Computed properties of Zr2RuSi2 (Immm)

This crystal was built from Zr2PtSi2 (Immm) by replacing Pt by Ru.

Structure relaxed by r2SCAN in our DFT code. Relaxed separately: PBEsol (our DFT code).

Computing times, on virtual CPUs of a shared AMD EPYC server
Method | k-points | One run
r2SCAN (our DFT code) | 11×11×11 | 73 s on 1 CPU
PBEsol (our DFT code) | 11×11×11 | 50 s on 1 CPU
mBEEF (VASP) | 11×11×11 | not given
HISS (our DFT code) | 9×9×9 | 82 s on 6 CPUs
One run is the wall time to compute the 5-atom cell from scratch, at fixed geometry with those k-points, plus any analysis of its bands, orbitals and charges, which differs between methods.

The plasma energy is the unscreened one, from the bands' slopes on the Fermi surface, which was sampled on a fine grid of its own, and not on the k-mesh. It is not the plasmon's energy, which is shifted by transitions between bands. Among metals that have been measured, Drude fits to optical data mostly come within 10% of such values for simple and noble metals. They are up to about 40% lower for transition metals and their compounds, and lower still for strongly correlated ones. The mean over directions is a root mean square. The resistivity is only the part that phonons cause in a perfect, ordered crystal, by the Boltzmann equation with harmonic phonons and no thermal expansion. In tests, half of 74 compounds measured 1.1 to 2 times r2SCAN's value, or 1.2 to 2.1 times PBEsol's, in part from their defects. A quarter measured more, carbides often several times as much, and a few about a third less than was computed. The mean over directions is the inverse of the mean conductivity, and is near a polycrystal's value.

Formation energy (eV/atom): r2SCAN gives −0.961, PBEsol gives −0.967
Volume per atom (Å³): r2SCAN gives 16.72, PBEsol gives 16.41
Resistivity from phonons at 300 K (mean over directions), in μΩ cm: r2SCAN gives 38.9, PBEsol gives 37.2
Drude plasma energy (mean over directions), in eV: r2SCAN gives 3.43, PBEsol gives 3.37

It has no band gap in r2SCAN, and the states at the Fermi level are mainly Zr d and Ru d. It has none in HISS either.

At 0 K, r2SCAN finds no imaginary vibration in a supercell of 320 atoms.

Orthorhombic, Immm (No. 71), with a = 3.834 Å, b = 5.283 Å, c = 8.255 Å
Si 4g (0, 0.271, 0)
Zr 4i (0, 0, 0.293)
Ru 2b (1/2, 0, 0)